Relaxed structures: In2AlN3

In In2AlN3, one Al atom in 8 was replaced by Ga or Ge. All runs used one cell of 48 atoms, in which the atoms and the lattice relaxed.

In2AlN3 (P63mc), relaxed in vdW-DF2 (VASP):
{"group": "P6_3mc", "cell": {"a": 3.473, "c": 17.181}, "sites": [["Al", "2b", "1/3", "2/3", 0.9971], ["In", "2b", "1/3", "2/3", 0.338], ["In", "2b", "1/3", "2/3", 0.6601], ["N", "2b", "1/3", "2/3", 0.2092], ["N", "2b", "1/3", "2/3", 0.5285], ["N", "2b", "1/3", "2/3", 0.887]]}

In2AlN3 (P63mc), relaxed in r2SCAN+SOC (our DFT code):
{"group": "P6_3mc", "cell": {"a": 3.389, "c": 16.677}, "sites": [["Al", "2b", "1/3", "2/3", 0.0023], ["In", "2b", "1/3", "2/3", 0.3397], ["In", "2b", "1/3", "2/3", 0.6621], ["N", "2b", "1/3", "2/3", 0.114], ["N", "2b", "1/3", "2/3", 0.4708], ["N", "2b", "1/3", "2/3", 0.791]]}

Ga substituting for Al in In2AlN3 (P63mc), 1 in 8, relaxed in r2SCAN (our DFT code):
{"group": "P3m1", "cell": {"a": 6.786, "c": 16.687}, "sites": [["Al", "1c", "2/3", "1/3", 0.5024], ["Al", "3d", 0.0003, 0.5001, 0.0023], ["Al", "3d", 0.1666, 0.3331, 0.5024], ["Ga", "1a", 0, 0, 0.0021], ["In", "1a", 0, 0, 0.3396], ["In", "1a", 0, 0, 0.6622], ["In", "1c", "2/3", "1/3", 0.1622], ["In", "1c", "2/3", "1/3", 0.8395], ["In", "3d", 0.167, 0.334, 0.8391], ["In", "3d", 0.1675, 0.335, 0.1626], ["In", "3d", 0.5001, 0.0001, 0.6618], ["In", "3d", 0.5001, 0.0002, 0.34], ["N", "1a", 0, 0, 0.117], ["N", "1a", 0, 0, 0.4708], ["N", "1a", 0, 0, 0.7912], ["N", "1c", "2/3", "1/3", 0.2911], ["N", "1c", "2/3", "1/3", 0.6139], ["N", "1c", "2/3", "1/3", 0.9708], ["N", "3d", 0.1665, 0.3331, 0.614], ["N", "3d", 0.1669, 0.3338, 0.2914], ["N", "3d", 0.1707, 0.3414, 0.9699], ["N", "3d", 0.5, 0, 0.471], ["N", "3d", 0.5001, 0.0002, 0.114], ["N", "3d", 0.5003, 0.0005, 0.7905]]}

Ga substituting for Al in In2AlN3 (P63mc), 1 in 8, relaxed in PBEsol (our DFT code):
{"group": "P3m1", "cell": {"a": 6.777, "c": 16.659}, "sites": [["Al", "1c", "2/3", "1/3", 0.502], ["Al", "3d", 0.0001, 0.5, 0.002], ["Al", "3d", 0.1666, 0.3331, 0.502], ["Ga", "1a", 0, 0, 0.0019], ["In", "1a", 0, 0, 0.3396], ["In", "1a", 0, 0, 0.6624], ["In", "1c", "2/3", "1/3", 0.1624], ["In", "1c", "2/3", "1/3", 0.8395], ["In", "3d", 0.167, 0.334, 0.8391], ["In", "3d", 0.1675, 0.335, 0.1628], ["In", "3d", 0.5001, 0.0001, 0.6619], ["In", "3d", 0.5001, 0.0002, 0.34], ["N", "1a", 0, 0, 0.1172], ["N", "1a", 0, 0, 0.4706], ["N", "1a", 0, 0, 0.7912], ["N", "1c", "2/3", "1/3", 0.2912], ["N", "1c", "2/3", "1/3", 0.6141], ["N", "1c", "2/3", "1/3", 0.9707], ["N", "3d", 0.1665, 0.3331, 0.6142], ["N", "3d", 0.1669, 0.3338, 0.2915], ["N", "3d", 0.1704, 0.3408, 0.9698], ["N", "3d", 0.5, 0, 0.4709], ["N", "3d", 0.5001, 0.0003, 0.1143], ["N", "3d", 0.5002, 0.0005, 0.7906]]}

Ga substituting for Al in In2AlN3 (P63mc), 1 in 8, relaxed in vdW-DF2 (VASP):
{"group": "P3m1", "cell": {"a": 6.962, "c": 17.194}, "sites": [["Al", "1c", "2/3", "1/3", 0.503], ["Al", "3d", 0.0013, 0.5007, 0.0028], ["Al", "3d", 0.1665, 0.3331, 0.503], ["Ga", "1a", 0, 0, 0.0025], ["In", "1a", 0, 0, 0.3397], ["In", "1a", 0, 0, 0.6621], ["In", "1c", "2/3", "1/3", 0.1618], ["In", "1c", "2/3", "1/3", 0.8397], ["In", "3d", 0.1673, 0.3345, 0.8389], ["In", "3d", 0.1678, 0.3357, 0.1629], ["In", "3d", 0.5001, 0.0002, 0.6616], ["In", "3d", 0.5002, 0.0004, 0.3402], ["N", "1a", 0, 0, 0.1176], ["N", "1a", 0, 0, 0.4715], ["N", "1a", 0, 0, 0.7912], ["N", "1c", "2/3", "1/3", 0.2909], ["N", "1c", "2/3", "1/3", 0.6128], ["N", "1c", "2/3", "1/3", 0.9714], ["N", "3d", 0.1665, 0.333, 0.613], ["N", "3d", 0.167, 0.334, 0.2915], ["N", "3d", 0.1734, 0.3468, 0.97], ["N", "3d", 0.5, 0.0001, 0.113], ["N", "3d", 0.5001, 0.0001, 0.4717], ["N", "3d", 0.5004, 0.0008, 0.7901]]}

Ga substituting for Al in In2AlN3 (P63mc), 1 in 8, relaxed in r2SCAN+SOC (our DFT code):
{"group": "P3m1", "cell": {"a": 6.787, "c": 16.686}, "sites": [["Al", "1c", "2/3", "1/3", 0.5024], ["Al", "3d", 0.0003, 0.5001, 0.0023], ["Al", "3d", 0.1666, 0.3331, 0.5024], ["Ga", "1a", 0, 0, 0.0021], ["In", "1a", 0, 0, 0.3396], ["In", "1a", 0, 0, 0.6622], ["In", "1c", "2/3", "1/3", 0.1622], ["In", "1c", "2/3", "1/3", 0.8395], ["In", "3d", 0.167, 0.334, 0.839], ["In", "3d", 0.1675, 0.335, 0.1627], ["In", "3d", 0.5001, 0.0001, 0.6618], ["In", "3d", 0.5001, 0.0002, 0.34], ["N", "1a", 0, 0, 0.1171], ["N", "1a", 0, 0, 0.4708], ["N", "1a", 0, 0, 0.7912], ["N", "1c", "2/3", "1/3", 0.2911], ["N", "1c", "2/3", "1/3", 0.6139], ["N", "1c", "2/3", "1/3", 0.9708], ["N", "3d", 0.1665, 0.3331, 0.614], ["N", "3d", 0.1669, 0.3338, 0.2914], ["N", "3d", 0.1707, 0.3414, 0.9699], ["N", "3d", 0.5, 0, 0.471], ["N", "3d", 0.5001, 0.0002, 0.1141], ["N", "3d", 0.5002, 0.0005, 0.7905]]}

Ge substituting for Al in In2AlN3 (P63mc), 1 in 8, relaxed in r2SCAN (our DFT code):
{"group": "P3m1", "cell": {"a": 6.787, "c": 16.749}, "sites": [["Al", "1c", "2/3", "1/3", 0.5024], ["Al", "3d", 0.1668, 0.3336, 0.5025], ["Al", "3d", 0.5027, 0.0054, 0.0034], ["Ge", "1a", 0, 0, 0.002], ["In", "1a", 0, 0, 0.3405], ["In", "1a", 0, 0, 0.661], ["In", "1c", "2/3", "1/3", 0.1644], ["In", "1c", "2/3", "1/3", 0.8387], ["In", "3d", 0.0003, 0.5001, 0.3404], ["In", "3d", 0.1665, 0.3331, 0.8374], ["In", "3d", 0.1682, 0.3364, 0.1635], ["In", "3d", 0.5002, 0.0003, 0.6614], ["N", "1a", 0, 0, 0.113], ["N", "1a", 0, 0, 0.4712], ["N", "1a", 0, 0, 0.7903], ["N", "1c", "2/3", "1/3", 0.2919], ["N", "1c", "2/3", "1/3", 0.6137], ["N", "1c", "2/3", "1/3", 0.971], ["N", "3d", 0.0002, 0.5001, 0.4711], ["N", "3d", 0.1662, 0.3324, 0.9706], ["N", "3d", 0.1664, 0.3329, 0.2909], ["N", "3d", 0.1668, 0.3337, 0.6139], ["N", "3d", 0.5003, 0.0006, 0.7908], ["N", "3d", 0.5005, 0.001, 0.114]]}

Ge substituting for Al in In2AlN3 (P63mc), 1 in 8, relaxed in PBEsol (our DFT code):
{"group": "P3m1", "cell": {"a": 6.779, "c": 16.714}, "sites": [["Al", "1c", "2/3", "1/3", 0.502], ["Al", "3d", 0.1668, 0.3336, 0.5021], ["Al", "3d", 0.5025, 0.005, 0.003], ["Ge", "1a", 0, 0, 0.0017], ["In", "1a", 0, 0, 0.3406], ["In", "1a", 0, 0, 0.6612], ["In", "1c", "2/3", "1/3", 0.1644], ["In", "1c", "2/3", "1/3", 0.8388], ["In", "3d", 0.0002, 0.5001, 0.3405], ["In", "3d", 0.1665, 0.3331, 0.8375], ["In", "3d", 0.1682, 0.3364, 0.1637], ["In", "3d", 0.5002, 0.0003, 0.6616], ["N", "1a", 0, 0, 0.1134], ["N", "1a", 0, 0, 0.471], ["N", "1a", 0, 0, 0.7903], ["N", "1c", "2/3", "1/3", 0.292], ["N", "1c", "2/3", "1/3", 0.6139], ["N", "1c", "2/3", "1/3", 0.9708], ["N", "3d", 0.0002, 0.5001, 0.4709], ["N", "3d", 0.1662, 0.3323, 0.9704], ["N", "3d", 0.1665, 0.3329, 0.2911], ["N", "3d", 0.1668, 0.3337, 0.6141], ["N", "3d", 0.5003, 0.0006, 0.7909], ["N", "3d", 0.5005, 0.001, 0.1142]]}

Ge substituting for Al in In2AlN3 (P63mc), 1 in 8, relaxed in vdW-DF2 (VASP):
{"group": "P3m1", "cell": {"a": 6.974, "c": 17.238}, "sites": [["Al", "1c", "2/3", "1/3", 0.5029], ["Al", "3d", "1/6", 0.3333, 0.503], ["Al", "3d", 0.501, 0.002, 0.0038], ["Ge", "1a", 0, 0, 0.0023], ["In", "1a", 0, 0, 0.3403], ["In", "1a", 0, 0, 0.6613], ["In", "1c", "2/3", "1/3", 0.1635], ["In", "1c", "2/3", "1/3", 0.8392], ["In", "3d", 0.1673, 0.3345, 0.8374], ["In", "3d", 0.1687, 0.3374, 0.1636], ["In", "3d", 0.5001, 0.0002, 0.3406], ["In", "3d", 0.5002, 0.0005, 0.661], ["N", "1a", 0, 0, 0.1145], ["N", "1a", 0, 0, 0.4716], ["N", "1a", 0, 0, 0.7909], ["N", "1c", "2/3", "1/3", 0.2916], ["N", "1c", "2/3", "1/3", 0.6126], ["N", "1c", "2/3", "1/3", 0.972], ["N", "3d", 0.0001, 0.5001, 0.4718], ["N", "3d", 0.1666, 0.3332, 0.6129], ["N", "3d", 0.1667, 0.3333, 0.2913], ["N", "3d", 0.1734, 0.3467, 0.9704], ["N", "3d", 0.5004, 0.0008, 0.1133], ["N", "3d", 0.5006, 0.0011, 0.7902]]}

Ge substituting for Al in In2AlN3 (P63mc), 1 in 8, relaxed in r2SCAN+SOC (our DFT code):
{"group": "P3m1", "cell": {"a": 6.788, "c": 16.748}, "sites": [["Al", "1c", "2/3", "1/3", 0.5023], ["Al", "3d", 0.1668, 0.3336, 0.5025], ["Al", "3d", 0.5027, 0.0053, 0.0034], ["Ge", "1a", 0, 0, 0.002], ["In", "1a", 0, 0, 0.3405], ["In", "1a", 0, 0, 0.661], ["In", "1c", "2/3", "1/3", 0.1644], ["In", "1c", "2/3", "1/3", 0.8387], ["In", "3d", 0.0003, 0.5001, 0.3404], ["In", "3d", 0.1665, 0.3331, 0.8374], ["In", "3d", 0.1682, 0.3364, 0.1635], ["In", "3d", 0.5002, 0.0003, 0.6614], ["N", "1a", 0, 0, 0.1131], ["N", "1a", 0, 0, 0.4711], ["N", "1a", 0, 0, 0.7903], ["N", "1c", "2/3", "1/3", 0.2919], ["N", "1c", "2/3", "1/3", 0.6137], ["N", "1c", "2/3", "1/3", 0.971], ["N", "3d", 0.0002, 0.5001, 0.4711], ["N", "3d", 0.1663, 0.3325, 0.9705], ["N", "3d", 0.1665, 0.3329, 0.2909], ["N", "3d", 0.1668, 0.3337, 0.6139], ["N", "3d", 0.5003, 0.0006, 0.7908], ["N", "3d", 0.5005, 0.001, 0.114]]}
